Relaxed structures: BaSrBi

Biaxial strain was applied to BaSrBi in the (001) plane. Positive strain is tensile. Indices refer to the conventional cell of the ordered crystal (I4/mmm). The atoms and the rest of the lattice relaxed, so that the only stress is the imposed one.

BaSrBi (I4/mmm), relaxed in PBEsol (Quantum ESPRESSO):
{"group": "I4/mmm", "cell": {"a": 5.065, "c": 18.545}, "sites": [["Ba", "4c", 0, 0.5, 0], ["Bi", "4e", 0, 0, 0.1387], ["Sr", "4e", 0, 0, 0.3192]]}

BaSrBi (I4/mmm), -2% biaxial strain in the (001) plane, relaxed in PBEsol (Quantum ESPRESSO):
{"group": "I4/mmm", "cell": {"a": 4.964, "c": 18.726}, "sites": [["Ba", "4c", 0, 0.5, 0], ["Bi", "4e", 0, 0, 0.139], ["Sr", "4e", 0, 0, 0.3189]]}

BaSrBi (I4/mmm), -1% biaxial strain in the (001) plane, relaxed in PBEsol (Quantum ESPRESSO):
{"group": "I4/mmm", "cell": {"a": 5.015, "c": 18.644}, "sites": [["Ba", "4c", 0, 0.5, 0], ["Bi", "4e", 0, 0, 0.1388], ["Sr", "4e", 0, 0, 0.319]]}

BaSrBi (I4/mmm), +1% biaxial strain in the (001) plane, relaxed in PBEsol (Quantum ESPRESSO):
{"group": "I4/mmm", "cell": {"a": 5.116, "c": 18.454}, "sites": [["Ba", "4c", 0, 0.5, 0], ["Bi", "4e", 0, 0, 0.1386], ["Sr", "4e", 0, 0, 0.3194]]}

BaSrBi (I4/mmm), +2% biaxial strain in the (001) plane, relaxed in PBEsol (Quantum ESPRESSO):
{"group": "I4/mmm", "cell": {"a": 5.167, "c": 18.371}, "sites": [["Ba", "4c", 0, 0.5, 0], ["Bi", "4e", 0, 0, 0.1383], ["Sr", "4e", 0, 0, 0.3195]]}

BaSrBi (I4/mmm), +2% biaxial strain in the (001) plane, other dimensions held, relaxed in PBEsol (Quantum ESPRESSO):
{"group": "I4/mmm", "cell": {"a": 5.167, "c": 18.544}, "sites": [["Ba", "4c", 0, 0.5, 0], ["Bi", "4e", 0, 0, 0.1383], ["Sr", "4e", 0, 0, 0.3193]]}
